Relaxed structures: SiO2

Biaxial strain was applied to SiO2 in the (001) plane. Positive strain is tensile. The atoms and the rest of the lattice relaxed, so that the only stress is the imposed one.

SiO2 (C2221), -0.75% biaxial strain in the (001) plane, relaxed in PBEsol (VASP):
{"group": "C222_1", "cell": {"a": 4.961, "b": 8.809, "c": 8.321}, "sites": [["O", "4a", 0.1862, 0.5, 0.5], ["O", "4b", 0, 0.3457, 0.25], ["O", "8c", 0.175, 0.2855, 0.9553], ["Si", "8c", 0.082, 0.3361, 0.4369]]}

SiO2 (C2221), +0.75% biaxial strain in the (001) plane, relaxed in PBEsol (VASP):
{"group": "C222_1", "cell": {"a": 5.036, "b": 8.942, "c": 8.32}, "sites": [["O", "4a", 0.1644, 0.5, 0.5], ["O", "4b", 0, 0.3427, 0.25], ["O", "8c", 0.1733, 0.2777, 0.9574], ["Si", "8c", 0.0776, 0.3355, 0.4376]]}

SiO2 (C2221), +1.5% biaxial strain in the (001) plane, relaxed in PBEsol (VASP):
{"group": "C222_1", "cell": {"a": 5.074, "b": 9.009, "c": 8.328}, "sites": [["O", "4a", 0.1506, 0.5, 0.5], ["O", "4b", 0, 0.341, 0.25], ["O", "8c", 0.173, 0.2731, 0.9589], ["Si", "8c", 0.0743, 0.3351, 0.4379]]}

SiO2 (C2221), +1.5% biaxial strain in the (001) plane, other dimensions held, relaxed in PBEsol (VASP):
{"group": "C222_1", "cell": {"a": 5.074, "b": 9.009, "c": 8.315}, "sites": [["O", "4a", 0.1521, 0.5, 0.5], ["O", "4b", 0, 0.3409, 0.25], ["O", "8c", 0.1703, 0.2726, 0.9581], ["Si", "8c", 0.076, 0.3351, 0.4379]]}
